Relaxed structures: NaGeP

In NaGeP, one Na atom in 16 was replaced by Li or Ca. All runs used one cell of 48 atoms, in which the atoms and the lattice relaxed.

NaGeP (R3m), relaxed in PBEsol+SOC (our DFT code):
{"group": "R3m", "cell": {"a": 3.609, "c": 17.112}, "sites": [["Ge", "3a", 0, 0, 0.1946], ["Na", "3a", 0, 0, 0.9997], ["P", "3a", 0, 0, 0.7921]]}

NaGeP (R3m), relaxed in r2SCAN+rVV10+SOC (our DFT code):
{"group": "R3m", "cell": {"a": 3.623, "c": 16.917}, "sites": [["Ge", "3a", 0, 0, 0.1948], ["Na", "3a", 0, 0, 0.9994], ["P", "3a", 0, 0, 0.7922]]}

NaGeP (R3m), relaxed in HSE06 (our DFT code):
{"group": "R3m", "cell": {"a": 3.626, "c": 17.175}, "sites": [["Ge", "3a", 0, 0, 0.1939], ["Na", "3a", 0, 0, 0.9999], ["P", "3a", 0, 0, 0.7926]]}

Li substituting for Na in NaGeP (R3m), 1 in 16, relaxed in r2SCAN (our DFT code):
{"group": "R3m", "cell": {"a": 14.528, "c": 16.956}, "sites": [["Ge", "3a", 0, 0, 0.8057], ["Ge", "9b", 0.0833, 0.1666, 0.4725], ["Ge", "9b", 0.1644, 0.0822, 0.1373], ["Ge", "9b", 0.167, 0.3339, 0.1389], ["Ge", "18c", 0.084, 0.4174, 0.4732], ["Li", "3a", 0, 0, 0.9828], ["Na", "9b", 0.0002, 0.5001, 0.0006], ["Na", "9b", 0.0835, 0.1669, 0.6676], ["Na", "9b", 0.1667, 0.0834, 0.3337], ["Na", "18c", 0.0001, 0.2489, 0.0013], ["P", "3a", 0, 0, 0.208], ["P", "9b", 0.0004, 0.5002, 0.2085], ["P", "9b", 0.0826, 0.1652, 0.8762], ["P", "9b", 0.1665, 0.0833, 0.5415], ["P", "18c", 0.0842, 0.4172, 0.8739]]}

Li substituting for Na in NaGeP (R3m), 1 in 16, relaxed in PBEsol (GPAW):
{"group": "R3m", "cell": {"a": 14.442, "c": 17.05}, "sites": [["Ge", "3a", 0, 0, 0.8057], ["Ge", "9b", 0.0833, 0.1666, 0.4721], ["Ge", "9b", 0.1641, 0.082, 0.1366], ["Ge", "9b", 0.167, 0.3341, 0.1385], ["Ge", "18c", 0.0001, 0.2491, 0.8064], ["Li", "3a", 0, 0, 0.9845], ["Na", "9b", 0.0002, 0.5001, 0.0002], ["Na", "9b", 0.0834, 0.1668, 0.6674], ["Na", "9b", 0.1668, 0.0834, 0.3333], ["Na", "18c", 0.0001, 0.249, 0.0011], ["P", "3a", 0, 0, 0.2084], ["P", "9b", 0.0004, 0.5002, 0.2091], ["P", "9b", 0.0825, 0.165, 0.8771], ["P", "9b", 0.1665, 0.0832, 0.542], ["P", "18c", 0.0844, 0.4174, 0.8742]]}

Li substituting for Na in NaGeP (R3m), 1 in 16, relaxed in PBEsol+SOC (our DFT code):
{"group": "R3m", "cell": {"a": 14.419, "c": 17.039}, "sites": [["Ge", "3a", 0, 0, 0.3057], ["Ge", "9b", 0.0833, 0.1666, 0.9723], ["Ge", "9b", 0.1641, 0.0821, 0.6368], ["Ge", "9b", 0.167, 0.3341, 0.6387], ["Ge", "18c", 0.0001, 0.2491, 0.3066], ["Li", "3a", 0, 0, 0.4829], ["Na", "9b", 0.0002, 0.5001, 0.5004], ["Na", "9b", 0.0835, 0.1669, 0.1675], ["Na", "9b", 0.1668, 0.0834, 0.8334], ["Na", "18c", 0.0001, 0.2489, 0.5012], ["P", "3a", 0, 0, 0.7082], ["P", "9b", 0.0005, 0.5002, 0.7089], ["P", "9b", 0.0825, 0.1649, 0.3769], ["P", "9b", 0.1665, 0.0832, 0.0418], ["P", "18c", 0.0844, 0.4174, 0.374]]}

Li substituting for Na in NaGeP (R3m), 1 in 16, relaxed in r2SCAN+rVV10+SOC (our DFT code):
{"group": "R3m", "cell": {"a": 14.478, "c": 16.849}, "sites": [["Ge", "3a", 0, 0, 0.3056], ["Ge", "9b", 0.0833, 0.1666, 0.972], ["Ge", "9b", 0.1642, 0.0821, 0.6368], ["Ge", "9b", 0.167, 0.334, 0.6384], ["Ge", "18c", 0, 0.2492, 0.3062], ["Li", "3a", 0, 0, 0.4856], ["Na", "9b", 0.0001, 0.5001, 0.5007], ["Na", "9b", 0.0834, 0.1668, 0.1678], ["Na", "9b", 0.1667, 0.0834, 0.8338], ["Na", "18c", 0.0001, 0.2492, 0.5014], ["P", "3a", 0, 0, 0.7083], ["P", "9b", 0.0004, 0.5002, 0.7087], ["P", "9b", 0.0826, 0.1652, 0.3766], ["P", "9b", 0.1665, 0.0832, 0.0416], ["P", "18c", 0.0842, 0.4173, 0.3739]]}

Li substituting for Na in NaGeP (R3m), 1 in 16, relaxed in HSE06 (our DFT code):
{"group": "R3m", "cell": {"a": 14.488, "c": 17.111}, "sites": [["Ge", "3a", 0, 0, 0.8059], ["Ge", "9b", 0.0833, 0.1666, 0.473], ["Ge", "9b", 0.1646, 0.0823, 0.1377], ["Ge", "9b", 0.167, 0.3339, 0.1395], ["Ge", "18c", 0.084, 0.4173, 0.4739], ["Li", "3a", 0, 0, 0.9799], ["Na", "9b", 0.0002, 0.5001, 0.0003], ["Na", "9b", 0.0836, 0.1672, 0.6674], ["Na", "9b", 0.1667, 0.0834, 0.3334], ["Na", "18c", 0, 0.2486, 0.0011], ["P", "3a", 0, 0, 0.2075], ["P", "9b", 0.0004, 0.5002, 0.2084], ["P", "9b", 0.0825, 0.165, 0.8759], ["P", "9b", 0.1665, 0.0833, 0.5414], ["P", "18c", 0.0842, 0.4173, 0.8739]]}

Ca substituting for Na in NaGeP (R3m), 1 in 16, relaxed in r2SCAN (our DFT code) (doubtful):
{"group": "R3m", "cell": {"a": 14.578, "c": 16.924}, "sites": [["Ca", "3a", 0, 0, 0.0014], ["Ge", "3a", 0, 0, 0.8076], ["Ge", "9b", 0.0833, 0.1665, 0.4718], ["Ge", "9b", 0.1674, 0.3349, 0.137], ["Ge", "9b", 0.1685, 0.0842, 0.1368], ["Ge", "18c", 0.0853, 0.4173, 0.4736], ["Na", "9b", 0.0001, 0.5001, 0.9999], ["Na", "9b", 0.0828, 0.1656, 0.6675], ["Na", "9b", 0.1656, 0.0828, 0.3326], ["Na", "18c", 0.0776, 0.4108, 0.6677], ["P", "3a", 0, 0, 0.2035], ["P", "9b", 0.0014, 0.5007, 0.2095], ["P", "9b", 0.0832, 0.1664, 0.8777], ["P", "9b", 0.1665, 0.0832, 0.5409], ["P", "18c", 0.0005, 0.2498, 0.2061]]}

Ca substituting for Na in NaGeP (R3m), 1 in 16, relaxed in PBEsol (GPAW):
{"group": "R3m", "cell": {"a": 14.485, "c": 17.02}, "sites": [["Ca", "3a", 0, 0, 0.0006], ["Ge", "3a", 0, 0, 0.808], ["Ge", "9b", 0.0833, 0.1666, 0.4716], ["Ge", "9b", 0.1676, 0.3352, 0.1365], ["Ge", "9b", 0.1686, 0.0843, 0.1359], ["Ge", "18c", 0.0857, 0.4175, 0.4735], ["Na", "9b", 0.0002, 0.5001, 0.9996], ["Na", "9b", 0.0827, 0.1655, 0.6677], ["Na", "9b", 0.1654, 0.0827, 0.3319], ["Na", "18c", 0.0774, 0.4106, 0.6675], ["P", "3a", 0, 0, 0.2033], ["P", "9b", 0.0017, 0.5008, 0.2103], ["P", "9b", 0.0833, 0.1666, 0.8788], ["P", "9b", 0.1664, 0.0832, 0.5415], ["P", "18c", 0.0006, 0.2497, 0.2063]]}

Ca substituting for Na in NaGeP (R3m), 1 in 16, relaxed in PBEsol+SOC (our DFT code):
{"group": "R3m", "cell": {"a": 14.465, "c": 17.002}, "sites": [["Ca", "3a", 0, 0, 0.5006], ["Ge", "3a", 0, 0, 0.3082], ["Ge", "9b", 0.0833, 0.1666, 0.9717], ["Ge", "9b", 0.1676, 0.3352, 0.6367], ["Ge", "9b", 0.1685, 0.0843, 0.6359], ["Ge", "18c", 0.0857, 0.4175, 0.9737], ["Na", "9b", 0.0002, 0.5001, 0.4997], ["Na", "9b", 0.0827, 0.1655, 0.1678], ["Na", "9b", 0.1654, 0.0827, 0.832], ["Na", "18c", 0.0773, 0.4106, 0.1676], ["P", "3a", 0, 0, 0.703], ["P", "9b", 0.0017, 0.5008, 0.7101], ["P", "9b", 0.0833, 0.1665, 0.3787], ["P", "9b", 0.1664, 0.0832, 0.0413], ["P", "18c", 0.0006, 0.2496, 0.7061]]}

Ca substituting for Na in NaGeP (R3m), 1 in 16, relaxed in r2SCAN+rVV10+SOC (our DFT code):
{"group": "R3m", "cell": {"a": 14.527, "c": 16.828}, "sites": [["Ca", "3a", 0, 0, 0.0016], ["Ge", "3a", 0, 0, 0.8072], ["Ge", "9b", 0.0833, 0.1665, 0.4715], ["Ge", "9b", 0.1674, 0.3348, 0.1367], ["Ge", "9b", 0.1687, 0.0843, 0.1365], ["Ge", "18c", 0.0853, 0.4172, 0.4732], ["Na", "9b", 0.0001, 0.5001, 0.0001], ["Na", "9b", 0.0828, 0.1656, 0.6677], ["Na", "9b", 0.1655, 0.0828, 0.3327], ["Na", "18c", 0.0776, 0.4109, 0.6678], ["P", "3a", 0, 0, 0.2036], ["P", "9b", 0.0014, 0.5007, 0.2097], ["P", "9b", 0.0833, 0.1665, 0.8778], ["P", "9b", 0.1665, 0.0832, 0.5411], ["P", "18c", 0.0005, 0.2498, 0.2063]]}

Ca substituting for Na in NaGeP (R3m), 1 in 16, relaxed in HSE06 (our DFT code):
{"group": "R3m", "cell": {"a": 14.547, "c": 17.088}, "sites": [["Ca", "3a", 0, 0, 0.0004], ["Ge", "3a", 0, 0, 0.8076], ["Ge", "9b", 0.0833, 0.1666, 0.4724], ["Ge", "9b", 0.1674, 0.3348, 0.1377], ["Ge", "9b", 0.1679, 0.0839, 0.1377], ["Ge", "18c", 0.0852, 0.4172, 0.474], ["Na", "9b", 0.0002, 0.5001, 0.9995], ["Na", "9b", 0.0829, 0.1657, 0.6672], ["Na", "9b", 0.1657, 0.0828, 0.3325], ["Na", "18c", 0, 0.2561, 0.0007], ["P", "3a", 0, 0, 0.2042], ["P", "9b", 0.0013, 0.5007, 0.2092], ["P", "9b", 0.0832, 0.1663, 0.8771], ["P", "9b", 0.1665, 0.0833, 0.5407], ["P", "18c", 0.0004, 0.2497, 0.2058]]}
